Crystal record: NbSi3C4 (R3m)

The starting structure is that of SiC (F-43m), with 1/4 of the Si replaced by Nb in one ordered arrangement.

Method
We optimised the atoms and lattice with plane-wave r2SCAN in VASP, keeping the symmetry. For comparison we relaxed it with PBEsol (VASP) and the machine-learned potential PET-MAD-S 1.6.

Computing times, on virtual CPUs of a shared Intel Xeon server
Method | k-points | One run
r2SCAN (VASP) | 13×13×13 | 4.7 min on 2 CPUs
PBEsol (VASP) | 13×13×13 | 3.3 min on 1 CPU
r2SCAN+rVV10 (VASP) | 13×13×13 | 5.9 min on 2 CPUs
PET-MAD-S 1.6 | n/a | under 1 s on 1 CPU
One run is the wall time to compute the 8-atom cell from scratch, at fixed geometry with those k-points, plus any analysis of its bands, orbitals and charges, which differs between methods.

The formation energy's elemental references include diamond-cubic C. The density of states is a broadened average over interpolated bands, and can be 20% or more from the value at the Fermi level itself.

Structure
Trigonal, R3m (No. 160, hexagonal axes), with a = 3.139 Å, c = 31.803 Å
C 3a (0, 0, 0.9930), 3a (0, 0, 0.7575), 3a (0, 0, 0.5025), 3a (0, 0, 0.2479)
Si 3a (0, 0, 0.8170), 3a (0, 0, 0.5625), 3a (0, 0, 0.3083)
Nb 3a (0, 0, 0.0613)

Stability
At 0 K, PBEsol finds no imaginary vibration at the zone centre.

Properties
Property | Method and value
Formation energy (eV/atom) | r2SCAN gives −0.139, PBEsol gives −0.045, PET-MAD-S 1.6 gives −0.161
Volume per atom (Å³) | r2SCAN gives 11.31, PBEsol gives 11.25, PET-MAD-S 1.6 gives 11.26
Bulk modulus (GPa) | PET-MAD-S 1.6 gives 204
Density of states at E_F (states/eV per atom) | r2SCAN gives 0.35, PBEsol gives 0.39
Highest phonon at Γ (cm⁻¹) | PBEsol gives 820, PET-MAD-S 1.6 gives 854

It has no band gap in r2SCAN.